Hf3S4SeTe (P3m1)

The starting structure is that of HfS2 (P-3m1), with 1/6 of the S replaced by Se and 1/6 of the S replaced by Te in one ordered arrangement.

How was it computed?
The geometry is from r2SCAN+D3(BJ) (VASP, 450 eV cutoff) under symmetry constraints. Values from rev-vdW-DF2 (VASP) follow a separate relaxation.

Computing times, on virtual CPUs of a shared Intel Xeon server
Method | k-points | One run
r2SCAN+D3(BJ) (VASP) | 10×10×2 | not given
r2SCAN+D3(BJ) (GPAW) | 10×10×2 | 6.9 min on 8 CPUs
rev-vdW-DF2 (VASP) | 10×10×2 | not given
LAK (VASP) | 10×10×2 | not given
HSE06+D3(BJ) (VASP) | 10×10×2 | not given
One run is the wall time to compute the 9-atom cell from scratch, at fixed geometry with those k-points, plus any analysis of its bands, orbitals and charges, which differs between methods. HSE06+D3(BJ) (VASP) takes its exact exchange from every second k-point along each axis.

The formation energy's elemental references include the S8 molecule. The density of states is a broadened average over interpolated bands, and can be 20% or more from the value at the Fermi level itself.

What does the calculation predict?
Formation energy (eV/atom): r2SCAN+D3(BJ) gives −1.667, rev-vdW-DF2 gives −1.500
Volume per atom (Å³): r2SCAN+D3(BJ) gives 23.91, rev-vdW-DF2 gives 23.57
Density of states at E_F (states/eV per atom): r2SCAN+D3(BJ) gives 0.18, rev-vdW-DF2 gives 0.22

It has no band gap in r2SCAN+D3(BJ), and the states at the Fermi level are mainly Hf d. It has none in HSE06+D3(BJ) either.

Where are the atoms?
data_Hf3S4SeTe
_symmetry_space_group_name_H-M 'P3m1'
_symmetry_Int_Tables_number 156
_cell_length_a 3.683
_cell_length_b 3.683
_cell_length_c 18.316
_cell_angle_alpha 90
_cell_angle_beta 90
_cell_angle_gamma 120
loop_
_atom_site_label
_atom_site_fract_x
_atom_site_fract_y
_atom_site_fract_z
S1 0 0 0.2515
S2 0.6667 0.3333 0.0873
S3 0.6667 0.3333 0.405
S4 0 0 0.9336
Se1 0 0 0.5706
Te1 0.6667 0.3333 0.7587
Hf1 0.3333 0.6667 0.0107
Hf2 0.3333 0.6667 0.3281
Hf3 0.3333 0.6667 0.6545